Tetragonal K4Zn4As2BiSb from first principles

This crystal was derived from K2Mg2AsBi (P4mm) by replacing 50% of the Bi by Sb in an ordered pattern, then replacing Mg by Zn.

The geometry is from r2SCAN (our DFT code, 500 eV cutoff) under symmetry constraints. Values from the hybrid HSE06 (our DFT code), PBEsol (our DFT code) and the machine-learned potential PET-MAD-S 1.6 follow a separate relaxation.

Computing times, on virtual CPUs of a shared AMD EPYC server
Method | k-points | One run
r2SCAN (our DFT code) | 4×4×4 | 76 s on 1 CPU
r2SCAN (GPAW) | 4×4×4 | not given
PBEsol (our DFT code) | 4×4×4 | 49 s on 1 CPU
r2SCAN+SOC (our DFT code) | 4×4×4 | 84 s on 2 CPUs
OFR2 (VASP) | 4×4×4 | not given
r2SCANh (VASP) | 3×3×3 | not given
HSE06 (our DFT code) | 3×3×3 | 69 s on 2 CPUs
PET-MAD-S 1.6 | n/a | under 1 s on 1 CPU
One run is the wall time to compute the 12-atom cell from scratch, at fixed geometry with those k-points, plus any analysis of its bands, orbitals and charges, which differs between methods. Semilocal runs correct the energies, forces and stresses of HSE06 (our DFT code) for a coarse k-mesh, and a single run's time leaves them out.

Spin-orbit coupling is left out of the properties listed below, though the crystal holds Bi and Sb. The HSE06 k-mesh is coarse, which can put its gap about 0.1 eV off. A review of the runs doubts the band gap from r2SCANh (VASP), as the run may have ended in a false, metastable or unconverged electronic or spin state.

Band gap (eV): r2SCAN gives 0.00, HSE06 gives 0.19, PBEsol gives 0.00
Formation energy (eV/atom): r2SCAN gives −0.461, HSE06 gives −0.436, PBEsol gives −0.340, PET-MAD-S 1.6 gives −0.486
Volume per atom (Å³): r2SCAN gives 26.96, HSE06 gives 27.27, PBEsol gives 26.29, PET-MAD-S 1.6 gives 26.97
Bulk modulus (GPa): PBEsol gives 26, PET-MAD-S 1.6 gives 26
Shear modulus (GPa): PBEsol gives 16, PET-MAD-S 1.6 gives 17
Debye temperature from elasticity (K): PBEsol gives 203, PET-MAD-S 1.6 gives 209

It has no band gap in r2SCAN.

At 0 K, PBEsol finds no imaginary vibration at the zone centre.

data_K4Zn4As2BiSb
_symmetry_space_group_name_H-M 'I4mm'
_symmetry_Int_Tables_number 107
_cell_length_a 6.365
_cell_length_b 6.365
_cell_length_c 15.973
_cell_angle_alpha 90
_cell_angle_beta 90
_cell_angle_gamma 90
loop_
_atom_site_label
_atom_site_fract_x
_atom_site_fract_y
_atom_site_fract_z
Zn1 0.2477 0.2477 0.3327
K1 0 0 0.9932
K2 0 0 0.4928
K3 0 0.5 0.1515
As1 0 0.5 0.421
Sb1 0 0 0.2327
Bi1 0 0 0.7286